Relaxed structures: Ge5Si2C5

One point defect at a time was put into Ge5Si2C5: C vacancy (site 5 of 5); Si vacancy (3-fold site); C-on-Si antisite (3-fold site). The perfect cell has 24 atoms. Its lattice was held, and the atoms relaxed.

Ge5Si2C5 (Pm), relaxed in PBEsol (GPAW):
{"group": "Pm", "cell": {"a": 5.887, "b": 3.273, "c": 8.183, "beta": 91.21}, "sites": [["C", "1a", 0.3284, 0, 0.5725], ["C", "1a", 0.6644, 0, 0.907], ["C", "1b", 0.5617, 0.5, 0.2744], ["C", "1b", 0.7989, 0.5, 0.3665], ["C", "1b", 0.8233, 0.5, 0.5599], ["Ge", "1a", 0.374, 0, 0.332], ["Ge", "1a", 0.6592, 0, 0.6598], ["Ge", "1a", 0.962, 0, 0.2796], ["Ge", "1b", 0.1756, 0.5, 0.9072], ["Ge", "1b", 0.544, 0.5, 0.0189], ["Si", "1a", 0.9489, 0, 0.9995], ["Si", "1b", 0.1598, 0.5, 0.6227]]}

A neutral C vacancy (site 5 of 5) in Ge5Si2C5 (Pm), 24-atom cell, relaxed in PBEsol (GPAW):
23
Lattice="0 -6.5465 0 5.8863 -3.2732 -0.0616 -0.0873 3.2732 8.1824" pbc="T T T"
Si 0.372 -6.563 0.002
Si 0.372 -3.257 0.002
Ge 4.833 -8.183 0.672
Ge 4.857 -4.91 0.724
C 2.004 -6.54 0.794
C 2.004 -3.28 0.794
Ge 1.972 -6.54 2.766
Ge 1.972 -3.279 2.766
Si 4.817 -1.637 3.002
Si 4.919 -4.91 3.059
C 3.913 -6.53 3.504
C 0.907 -4.91 3.489
C 3.913 -3.29 3.504
C 1.021 -1.637 3.608
C 0.852 -4.91 4.934
C 1.179 -1.637 5.186
Ge 3.631 -3.37 5.513
Ge 3.631 0.097 5.513
Ge 0.237 -3.292 5.883
C 2.538 -1.637 5.931
Ge 0.237 0.019 5.883
Ge 2.601 1.637 7.93
Ge 2.605 -1.637 8.023

A neutral Si vacancy (3-fold site) in Ge5Si2C5 (Pm), 24-atom cell, relaxed in PBEsol (GPAW):
23
Lattice="0 -6.5465 0 5.8863 -3.2732 -0.0616 -0.0873 3.2732 8.1824" pbc="T T T"
Si 0.164 -2.899 0.063
Si 0.164 -0.374 0.063
Ge 4.938 -8.183 0.522
C 1.911 -6.583 0.637
C 1.911 -3.237 0.637
Ge 1.992 -6.559 2.652
Ge 4.992 -4.91 2.692
Ge 1.992 -3.26 2.652
Si 4.918 -1.637 2.867
C 3.919 -6.576 3.281
C 3.919 -3.244 3.281
C 0.99 -4.91 3.502
C 1.051 -1.637 3.548
C 1.122 -4.91 5.065
C 1.124 -1.637 5.108
Ge 3.628 -3.276 5.273
Ge 3.628 0.003 5.273
C 2.51 -4.91 5.785
C 2.502 -1.637 5.798
Ge 0.132 -3.302 5.887
Ge 0.132 0.029 5.887
Ge 2.641 1.637 7.917
Ge 2.71 -1.637 7.96

A neutral C-on-Si antisite (3-fold site) in Ge5Si2C5 (Pm), 24-atom cell, relaxed in PBEsol (GPAW):
24
Lattice="0 -6.5465 0 5.8863 -3.2732 -0.0616 -0.0873 3.2732 8.1824" pbc="T T T"
Si 0.283 -6.593 0.026
Si 0.283 -3.226 0.026
Ge 4.836 -8.183 0.739
C 1.96 -6.537 0.74
C 1.96 -3.282 0.74
Ge 4.826 -4.91 0.994
Ge 1.955 -3.277 2.763
Ge 1.955 0.004 2.763
C 4.292 -4.91 2.899
Si 4.923 -1.637 3.071
C 3.895 -6.251 3.385
C 3.895 -3.569 3.385
C 1.002 -4.91 3.596
C 1.356 -1.637 3.642
C 1.136 -4.91 5.177
C 1.253 -1.637 5.15
Ge 3.661 -3.328 5.357
Ge 3.661 0.055 5.357
C 2.524 -4.91 5.942
Ge 0.178 -3.259 5.869
C 2.632 -1.637 5.884
Ge 0.178 -0.014 5.869
Ge 2.667 -1.637 8.011
Ge 2.591 1.637 8.007
